Relaxed structures: BiFeO3

In BiFeO3, every Fe atom was replaced by Al, Sc, Mn or Ru. Each began in the structure of BiFeO3, and the atoms and the lattice relaxed within its symmetry.

BiScO3 (R3c), relaxed in PBE (VASP):
{"group": "R3c", "cell": {"a": 5.783, "c": 14.624}, "sites": [["Bi", "6a", 0, 0, 0.495], ["O", "18b", 0.0234, 0.4268, 0.0495], ["Sc", "6a", 0, 0, 0.2796]]}

BiMnO3 (R3), spin-polarized, not the ground state, relaxed in PBE (VASP):
{"group": "R3", "cell": {"a": 5.603, "c": 13.861}, "sites": [["Bi", "3a", 0, 0, 0.4951], ["Bi", "3a", 0, 0, 0.9972], ["Mn", "3a", 0, 0, 0.2242], ["Mn", "3a", 0, 0, 0.7146], ["O", "9b", 0.0006, 0.5706, 0.4505], ["O", "9b", 0.107, 0.3668, 0.2904]]}

BiScO3 (R3c), held on the lattice of BiFeO3, relaxed in PBE (VASP):
{"group": "R3c", "cell": {"a": 5.62, "c": 14.014}, "sites": [["Bi", "6a", 0, 0, 0.0041], ["O", "18b", 0.023, 0.4209, 0.0467], ["Sc", "6a", 0, 0, 0.279]]}
